Relaxed structures: GaTe

Sheets with different numbers of (0001) layers were taken from layered GaTe, stacked as in the bulk. Each sheet stands free in vacuum, and its atoms and in-plane lattice relaxed.

A sheet of GaTe (P63/mmc), 1 layer, relaxed in r2SCAN+D3(BJ) (VASP):
4
Lattice="4.0671 0 0 -2.0335 3.5222 0 0 0 18.0169" pbc="T T F"
Te 2.034 1.174 6.533
Ga 0 2.348 7.795
Ga 0 2.348 10.222
Te 2.034 1.174 11.484

A sheet of GaTe (P63/mmc), 1 layer, relaxed in LDA (CP2K):
4
Lattice="4.0256 0 0 -2.0128 3.4862 0 0 0 18.0169" pbc="T T F"
Te 2.013 1.162 6.542
Ga 0 2.324 7.807
Ga 0 2.324 10.21
Te 2.013 1.162 11.475

A sheet of GaTe (P63/mmc), 2 layers, relaxed in LDA (CP2K):
8
Lattice="4.0308 0 0 -2.0154 3.4908 0 0 0 26.4604" pbc="T T F"
Te 2.015 1.164 6.608
Ga 0 2.327 7.87
Ga 0 2.327 10.275
Te 2.015 1.164 11.539
Te 0 2.327 14.921
Ga 2.015 1.164 16.186
Ga 2.015 1.164 18.59
Te 0 2.327 19.852

A sheet of GaTe (P63/mmc), 3 layers, relaxed in r2SCAN+D3(BJ) (VASP):
12
Lattice="4.0672 0 0 -2.0336 3.5223 0 0 0 34.904" pbc="T T F"
Te 2.034 1.174 6.448
Ga 0 2.348 7.709
Ga 0 2.348 10.135
Te 2.034 1.174 11.396
Te 0 2.348 14.98
Ga 2.034 1.174 16.239
Ga 2.034 1.174 18.665
Te 0 2.348 19.924
Te 2.034 1.174 23.508
Ga 0 2.348 24.769
Ga 0 2.348 27.195
Te 2.034 1.174 28.456

A sheet of GaTe (P63/mmc), 3 layers, relaxed in LDA (CP2K):
12
Lattice="4.0329 0 0 -2.0164 3.4926 0 0 0 34.904" pbc="T T F"
Te 2.016 1.164 6.653
Ga 0 2.328 7.916
Ga 0 2.328 10.32
Te 2.016 1.164 11.585
Te 0 2.328 14.984
Ga 2.016 1.164 16.249
Ga 2.016 1.164 18.655
Te 0 2.328 19.92
Te 2.016 1.164 23.319
Ga 0 2.328 24.584
Ga 0 2.328 26.988
Te 2.016 1.164 28.251
